Relaxed structures: Zr5Sb3Se

One point defect at a time was put into Zr5Sb3Se: Zr vacancy (5-fold site); Sb vacancy; Se interstitial. The perfect cell has 36 atoms. Its lattice was held, and the atoms relaxed.

A neutral Zr vacancy (5-fold site) in Zr5Sb3Se (P63/mcm), 36-atom cell, relaxed in r2SCAN:
{"group": "Amm2", "cell": {"a": 12.25, "b": 14.809, "c": 8.55}, "sites": [["Sb", "2a", 0, 0, 0.413], ["Sb", "2b", 0.5, 0, 0.3906], ["Sb", "4c", 0.2528, 0, 0.6064], ["Sb", "4d", 0, 0.1916, 0.8013], ["Sb", "4e", 0.5, 0.1973, 0.8001], ["Sb", "8f", 0.2486, 0.1971, 0.197], ["Se", "4c", 0.1234, 0, 0.0023], ["Se", "4c", 0.3747, 0, 0.9987], ["Zr", "2b", 0.5, 0, 0.7338], ["Zr", "4c", 0.2482, 0, 0.2623], ["Zr", "4d", 0, 0.1287, 0.1384], ["Zr", "4e", 0.5, 0.132, 0.1274], ["Zr", "8f", 0.1254, 0.1685, 0.4996], ["Zr", "8f", 0.2483, 0.1312, 0.8675], ["Zr", "8f", 0.3754, 0.1671, 0.4983]]}

A neutral Zr vacancy (5-fold site) in Zr5Sb3Se (P63/mcm), 36-atom cell, relaxed in PBEsol:
{"group": "Amm2", "cell": {"a": 12.136, "b": 14.638, "c": 8.451}, "sites": [["Sb", "2a", 0, 0, 0.608], ["Sb", "2b", 0.5, 0, 0.585], ["Sb", "4c", 0.2484, 0, 0.3947], ["Sb", "4d", 0, 0.1975, 0.1999], ["Sb", "4e", 0.5, 0.1911, 0.1984], ["Sb", "8f", 0.2516, 0.1973, 0.8028], ["Se", "4c", 0.1256, 0, 0.0001], ["Se", "4c", 0.3777, 0, 0.0021], ["Zr", "2a", 0, 0, 0.2631], ["Zr", "4c", 0.2532, 0, 0.7403], ["Zr", "4d", 0, 0.1309, 0.8726], ["Zr", "4e", 0.5, 0.1281, 0.8614], ["Zr", "8f", 0.1247, 0.1672, 0.5017], ["Zr", "8f", 0.2509, 0.1306, 0.1313], ["Zr", "8f", 0.3748, 0.1688, 0.5003]]}

A neutral Sb vacancy in Zr5Sb3Se (P63/mcm), 36-atom cell, relaxed in r2SCAN:
{"group": "Amm2", "cell": {"a": 12.25, "b": 14.809, "c": 8.55}, "sites": [["Sb", "2b", 0.5, 0, 0.3951], ["Sb", "4c", 0.2374, 0, 0.5991], ["Sb", "4d", 0, 0.1954, 0.806], ["Sb", "4e", 0.5, 0.198, 0.8023], ["Sb", "8f", 0.2481, 0.1968, 0.1985], ["Se", "4c", 0.1239, 0, 0.0052], ["Se", "4c", 0.3757, 0, 0.9964], ["Zr", "2a", 0, 0, 0.7203], ["Zr", "2b", 0.5, 0, 0.7349], ["Zr", "4c", 0.255, 0, 0.2604], ["Zr", "4d", 0, 0.1322, 0.1364], ["Zr", "4e", 0.5, 0.1316, 0.1301], ["Zr", "8f", 0.1234, 0.1679, 0.5016], ["Zr", "8f", 0.2502, 0.1317, 0.8696], ["Zr", "8f", 0.3747, 0.1662, 0.501]]}

A neutral Sb vacancy in Zr5Sb3Se (P63/mcm), 36-atom cell, relaxed in PBEsol:
{"group": "Amm2", "cell": {"a": 12.136, "b": 14.638, "c": 8.451}, "sites": [["Sb", "2a", 0, 0, 0.6044], ["Sb", "4c", 0.2606, 0, 0.4002], ["Sb", "4d", 0, 0.198, 0.1977], ["Sb", "4e", 0.5, 0.1961, 0.194], ["Sb", "8f", 0.2524, 0.1971, 0.8015], ["Se", "4c", 0.1243, 0, 0.0023], ["Se", "4c", 0.3762, 0, 0.9977], ["Zr", "2a", 0, 0, 0.2628], ["Zr", "2b", 0.5, 0, 0.2765], ["Zr", "4c", 0.2464, 0, 0.7412], ["Zr", "4d", 0, 0.1306, 0.8699], ["Zr", "4e", 0.5, 0.1308, 0.8649], ["Zr", "8f", 0.1255, 0.1663, 0.4993], ["Zr", "8f", 0.2492, 0.131, 0.1297], ["Zr", "8f", 0.3766, 0.1672, 0.4985]]}

A neutral Se interstitial in Zr5Sb3Se (P63/mcm), 36-atom cell, relaxed in r2SCAN:
37
Lattice="8.5501 0 0 -4.275 7.4046 0 0 0 12.25" pbc="T T T"
Zr -0.009 4.865 0.039
Zr 4.346 2.307 0.111
Se -4.091 7.39 0.069
Sb 5.979 4.444 1.517
Zr -1.066 1.957 1.604
Sb 1.722 2.891 1.555
Zr 3.206 5.419 1.603
Zr -1.959 7.375 1.581
Sb 0.94 7.352 1.67
Se 0.046 0.027 3.063
Zr 4.298 2.481 3.063
Zr -0.034 4.917 3.063
Zr 6.296 0.067 4.522
Zr 1.132 2.021 4.544
Sb 2.562 4.543 4.455
Zr -3.113 5.502 4.521
Sb 3.364 0.045 4.57
Sb 6.838 2.956 4.608
Zr 4.171 2.611 6.014
Se 0.08 0.167 6.056
Zr -0.066 4.964 6.086
Zr 3.178 5.542 7.154
Sb 5.107 0.196 7.267
Zr 2.262 0.03 7.637
Zr 7.385 1.964 7.622
Sb 5.819 4.505 7.582
Sb 1.676 2.984 7.688
Se 0.028 0.016 9.188
Zr 4.264 2.462 9.188
Zr -0.408 4.701 9.188
Se 1.744 5.943 9.188
Zr 1.157 1.944 10.738
Sb -0.853 7.364 10.687
Sb 6.811 2.787 10.793
Zr 5.393 5.413 10.753
Sb 2.724 4.325 11.108
Zr 2.113 7.386 11.221

A neutral Se interstitial in Zr5Sb3Se (P63/mcm), 36-atom cell, relaxed in PBEsol:
37
Lattice="8.4512 0 0 -4.2256 7.319 0 0 0 12.136" pbc="T T T"
Zr -0.006 4.825 0.041
Se 0.187 0.001 0.073
Zr 4.29 2.28 0.109
Sb 1.704 2.867 1.54
Sb 5.914 4.392 1.504
Zr -1.048 1.924 1.592
Zr 3.183 5.38 1.587
Zr -1.938 7.292 1.571
Sb 0.933 7.272 1.653
Se 0.06 0.035 3.034
Zr 4.25 2.454 3.034
Zr -0.025 4.865 3.034
Sb 2.538 4.491 4.415
Sb 3.335 0.043 4.528
Zr 6.251 0.067 4.481
Zr 1.12 1.995 4.497
Zr -3.083 5.449 4.476
Sb 6.761 2.926 4.564
Se 0.094 0.162 5.995
Zr 4.119 2.575 5.959
Zr -0.05 4.901 6.027
Zr 3.159 5.487 7.106
Sb 5.041 0.185 7.198
Zr 7.308 1.92 7.542
Sb 5.764 4.442 7.479
Zr 2.217 0.021 7.589
Sb 1.655 2.95 7.627
Zr 4.223 2.438 9.102
Zr -0.433 4.629 9.102
Se 1.697 5.859 9.102
Se 4.197 7.302 9.102
Zr 1.127 1.909 10.615
Sb -0.843 7.277 10.577
Sb 6.729 2.771 10.725
Zr 5.317 5.369 10.662
Sb 2.681 4.274 11.006
Zr 2.106 7.311 11.098
